Relaxed structures: SnGeSe2

In SnGeSe2, one Ge atom in 9 (site 2 of 3) was replaced by Li or Bi. All runs used one cell of 36 atoms, in which the atoms and the lattice relaxed.

SnGeSe2 (P3m1), relaxed in r2SCAN:
{"group": "P3m1", "cell": {"a": 4.062, "c": 21.66}, "sites": [["Ge", "1a", 0, 0, 0.0126], ["Ge", "1a", 0, 0, 0.5009], ["Ge", "1b", "1/3", "2/3", 0.3461], ["Se", "1a", 0, 0, 0.2505], ["Se", "1a", 0, 0, 0.7389], ["Se", "1b", "1/3", "2/3", 0.0726], ["Se", "1b", "1/3", "2/3", 0.561], ["Se", "1c", "2/3", "1/3", 0.4058], ["Se", "1c", "2/3", "1/3", 0.9178], ["Sn", "1b", "1/3", "2/3", 0.8466], ["Sn", "1c", "2/3", "1/3", 0.1794], ["Sn", "1c", "2/3", "1/3", 0.6678]]}

SnGeSe2 (P3m1), relaxed in PBEsol:
{"group": "P3m1", "cell": {"a": 4.056, "c": 20.035}, "sites": [["Ge", "1a", 0, 0, 0.0052], ["Ge", "1a", 0, 0, 0.4929], ["Ge", "1b", "1/3", "2/3", 0.3388], ["Se", "1a", 0, 0, 0.2589], ["Se", "1a", 0, 0, 0.7469], ["Se", "1b", "1/3", "2/3", 0.0802], ["Se", "1b", "1/3", "2/3", 0.5678], ["Se", "1c", "2/3", "1/3", 0.4133], ["Se", "1c", "2/3", "1/3", 0.9259], ["Sn", "1b", "1/3", "2/3", 0.8388], ["Sn", "1c", "2/3", "1/3", 0.1718], ["Sn", "1c", "2/3", "1/3", 0.6596]]}

Li substituting for Ge (site 2 of 3) in SnGeSe2 (P3m1), 1 in 9, relaxed in r2SCAN:
{"group": "P31m", "cell": {"a": 7.017, "c": 21.382}, "sites": [["Ge", "2b", "1/3", "2/3", 0.3515], ["Ge", "3c", 0, 0.6664, 0.0116], ["Ge", "3c", 0, 0.6674, 0.4989], ["Li", "1a", 0, 0, 0.35], ["Se", "1a", 0, 0, 0.0726], ["Se", "1a", 0, 0, 0.5649], ["Se", "2b", "1/3", "2/3", 0.0727], ["Se", "2b", "1/3", "2/3", 0.5627], ["Se", "3c", 0, 0.3332, 0.9154], ["Se", "3c", 0, 0.3407, 0.4098], ["Se", "3c", 0, 0.6664, 0.7375], ["Se", "3c", 0, 0.6702, 0.2529], ["Sn", "1a", 0, 0, 0.8422], ["Sn", "2b", "1/3", "2/3", 0.8428], ["Sn", "3c", 0, 0.3318, 0.6632], ["Sn", "3c", 0, 0.3338, 0.1811]]}

Li substituting for Ge (site 2 of 3) in SnGeSe2 (P3m1), 1 in 9, relaxed in PBEsol:
{"group": "P31m", "cell": {"a": 7.017, "c": 19.94}, "sites": [["Ge", "2b", "1/3", "2/3", 0.3394], ["Ge", "3c", 0, 0.6643, 0.4906], ["Ge", "3c", 0, 0.6673, 0.0065], ["Li", "1a", 0, 0, 0.3376], ["Se", "1a", 0, 0, 0.0793], ["Se", "1a", 0, 0, 0.569], ["Se", "2b", "1/3", "2/3", 0.0809], ["Se", "2b", "1/3", "2/3", 0.5673], ["Se", "3c", 0, 0.3337, 0.9257], ["Se", "3c", 0, 0.3362, 0.4126], ["Se", "3c", 0, 0.666, 0.2598], ["Se", "3c", 0, 0.6671, 0.7468], ["Sn", "1a", 0, 0, 0.8384], ["Sn", "2b", "1/3", "2/3", 0.8385], ["Sn", "3c", 0, 0.3322, 0.6581], ["Sn", "3c", 0, 0.3331, 0.1744]]}

Bi substituting for Ge (site 2 of 3) in SnGeSe2 (P3m1), 1 in 9, relaxed in r2SCAN:
{"group": "P31m", "cell": {"a": 7.02, "c": 21.996}, "sites": [["Bi", "1a", 0, 0, 0.3377], ["Ge", "2b", "1/3", "2/3", 0.3454], ["Ge", "3c", 0, 0.6648, 0.0107], ["Ge", "3c", 0, 0.666, 0.5035], ["Se", "1a", 0, 0, 0.0737], ["Se", "1a", 0, 0, 0.5639], ["Se", "2b", "1/3", "2/3", 0.0709], ["Se", "2b", "1/3", "2/3", 0.5619], ["Se", "3c", 0, 0.3338, 0.9203], ["Se", "3c", 0, 0.3514, 0.4073], ["Se", "3c", 0, 0.6675, 0.7423], ["Se", "3c", 0, 0.6704, 0.2461], ["Sn", "1a", 0, 0, 0.848], ["Sn", "2b", "1/3", "2/3", 0.8486], ["Sn", "3c", 0, 0.3304, 0.1729], ["Sn", "3c", 0, 0.332, 0.6713]]}

Bi substituting for Ge (site 2 of 3) in SnGeSe2 (P3m1), 1 in 9, relaxed in PBEsol:
{"group": "P31m", "cell": {"a": 6.986, "c": 20.582}, "sites": [["Bi", "1a", 0, 0, 0.3375], ["Ge", "2b", "1/3", "2/3", 0.3379], ["Ge", "3c", 0, 0.666, 0.002], ["Ge", "3c", 0, 0.6686, 0.497], ["Se", "1a", 0, 0, 0.0778], ["Se", "1a", 0, 0, 0.5706], ["Se", "2b", "1/3", "2/3", 0.0793], ["Se", "2b", "1/3", "2/3", 0.5694], ["Se", "3c", 0, 0.3332, 0.9267], ["Se", "3c", 0, 0.3448, 0.4173], ["Se", "3c", 0, 0.6557, 0.2565], ["Se", "3c", 0, 0.6671, 0.7483], ["Sn", "1a", 0, 0, 0.8381], ["Sn", "2b", "1/3", "2/3", 0.8381], ["Sn", "3c", 0, 0.3301, 0.1662], ["Sn", "3c", 0, 0.3337, 0.6616]]}
